Relaxed structures: Si3N4

Shear strain was applied to Si3N4 between [001] and [110]. The strain is the decrease of the right angle between them, in hundredths of a radian. Only the atoms relaxed in the strained cells.

Si3N4 (I-43d), relaxed in r2SCAN+D4 (VASP):
{"group": "I-43d", "cell": {"a": 6.429}, "sites": [["N", "16c", 0.0311, 0.4689, 0.5311], ["Si", "12a", 0, 0.25, 0.375]]}

Si3N4 (I-43d), +1.12% shear strain between [001] and [110], relaxed in PBE (VASP):
{"group": "Cc", "cell": {"a": 6.488, "b": 9.176, "c": 5.589, "beta": 124.84}, "sites": [["N", "4a", 0.0002, 0.5, 0.937], ["N", "4a", 0.2188, 0.2186, 0.0004], ["N", "4a", 0.3124, 0.25, 0.5626], ["N", "4a", 0.4687, 0.4686, 0.0004], ["Si", "4a", 0.2498, 0.1243, 0.7497], ["Si", "4a", 0.3119, 0.4373, 0.625], ["Si", "4a", 0.4382, 0.1877, 0.375]]}

Si3N4 (I-43d), +1.12% shear strain between [001] and [110], relaxed in r2SCAN+D4 (VASP):
{"group": "Cc", "cell": {"a": 6.429, "b": 9.091, "c": 5.538, "beta": 124.84}, "sites": [["N", "4a", 0.0002, 0.5, 0.9376], ["N", "4a", 0.2191, 0.2189, 0.0004], ["N", "4a", 0.3117, 0.25, 0.5619], ["N", "4a", 0.4691, 0.4689, 0.0004], ["Si", "4a", 0.2498, 0.1243, 0.7497], ["Si", "4a", 0.3119, 0.4373, 0.625], ["Si", "4a", 0.4382, 0.1877, 0.375]]}

Si3N4 (I-43d), +1.12% shear strain between [001] and [110], relaxed in LDA (SIESTA):
{"group": "Cc", "cell": {"a": 6.421, "b": 9.08, "c": 5.531, "beta": 124.84}, "sites": [["N", "4a", 0.0002, 0.5, 0.9394], ["N", "4a", 0.2201, 0.2198, 0.0004], ["N", "4a", 0.3099, 0.25, 0.5601], ["N", "4a", 0.4699, 0.4699, 0.0004], ["Si", "4a", 0.2498, 0.1243, 0.7497], ["Si", "4a", 0.3118, 0.4373, 0.6251], ["Si", "4a", 0.4383, 0.1877, 0.3751]]}

Si3N4 (I-43d), +2.25% shear strain between [001] and [110], relaxed in PBE (VASP):
{"group": "Cc", "cell": {"a": 6.489, "b": 9.176, "c": 5.559, "beta": 124.4}, "sites": [["N", "4a", 0.0004, 0.4999, 0.9367], ["N", "4a", 0.219, 0.2185, 0.0007], ["N", "4a", 0.312, 0.25, 0.5623], ["N", "4a", 0.4688, 0.4686, 0.0007], ["Si", "4a", 0.2497, 0.1237, 0.7494], ["Si", "4a", 0.3113, 0.4371, 0.6251], ["Si", "4a", 0.4389, 0.1879, 0.375]]}

Si3N4 (I-43d), +2.25% shear strain between [001] and [110], relaxed in r2SCAN+D4 (VASP):
{"group": "Cc", "cell": {"a": 6.429, "b": 9.091, "c": 5.508, "beta": 124.4}, "sites": [["N", "4a", 0.0004, 0.5, 0.9374], ["N", "4a", 0.2193, 0.2188, 0.0007], ["N", "4a", 0.3114, 0.25, 0.5617], ["N", "4a", 0.4692, 0.4689, 0.0007], ["Si", "4a", 0.2497, 0.1237, 0.7494], ["Si", "4a", 0.3113, 0.4371, 0.6251], ["Si", "4a", 0.4389, 0.1878, 0.375]]}

Si3N4 (I-43d), +2.25% shear strain between [001] and [110], relaxed in LDA (SIESTA):
{"group": "Cc", "cell": {"a": 6.421, "b": 9.08, "c": 5.502, "beta": 124.4}, "sites": [["N", "4a", 0.0004, 0.4999, 0.9391], ["N", "4a", 0.2203, 0.2197, 0.0007], ["N", "4a", 0.3095, 0.2499, 0.5599], ["N", "4a", 0.47, 0.4698, 0.0007], ["Si", "4a", 0.2497, 0.1236, 0.7493], ["Si", "4a", 0.3112, 0.4371, 0.6252], ["Si", "4a", 0.439, 0.1879, 0.3751]]}

Si3N4 (I-43d), +3.38% shear strain between [001] and [110], relaxed in PBE (VASP):
{"group": "Cc", "cell": {"a": 6.489, "b": 9.176, "c": 5.529, "beta": 123.97}, "sites": [["N", "4a", 0.0006, 0.4999, 0.9364], ["N", "4a", 0.2192, 0.2184, 0.0011], ["N", "4a", 0.3116, 0.2499, 0.5621], ["N", "4a", 0.4689, 0.4685, 0.0011], ["Si", "4a", 0.2495, 0.123, 0.7491], ["Si", "4a", 0.3107, 0.437, 0.6252], ["Si", "4a", 0.4396, 0.188, 0.375]]}

Si3N4 (I-43d), +3.38% shear strain between [001] and [110], relaxed in r2SCAN+D4 (VASP):
{"group": "Cc", "cell": {"a": 6.43, "b": 9.091, "c": 5.479, "beta": 123.97}, "sites": [["N", "4a", 0.0005, 0.4999, 0.937], ["N", "4a", 0.2194, 0.2187, 0.0011], ["N", "4a", 0.311, 0.25, 0.5615], ["N", "4a", 0.4692, 0.4688, 0.0011], ["Si", "4a", 0.2495, 0.123, 0.7491], ["Si", "4a", 0.3107, 0.437, 0.6252], ["Si", "4a", 0.4395, 0.188, 0.375]]}

Si3N4 (I-43d), +3.38% shear strain between [001] and [110], relaxed in LDA (SIESTA):
{"group": "Cc", "cell": {"a": 6.422, "b": 9.08, "c": 5.472, "beta": 123.97}, "sites": [["N", "4a", 0.0006, 0.4999, 0.9388], ["N", "4a", 0.2205, 0.2196, 0.0011], ["N", "4a", 0.3092, 0.2499, 0.5597], ["N", "4a", 0.47, 0.4698, 0.0011], ["Si", "4a", 0.2495, 0.1228, 0.749], ["Si", "4a", 0.3105, 0.4369, 0.6253], ["Si", "4a", 0.4398, 0.1881, 0.3751]]}
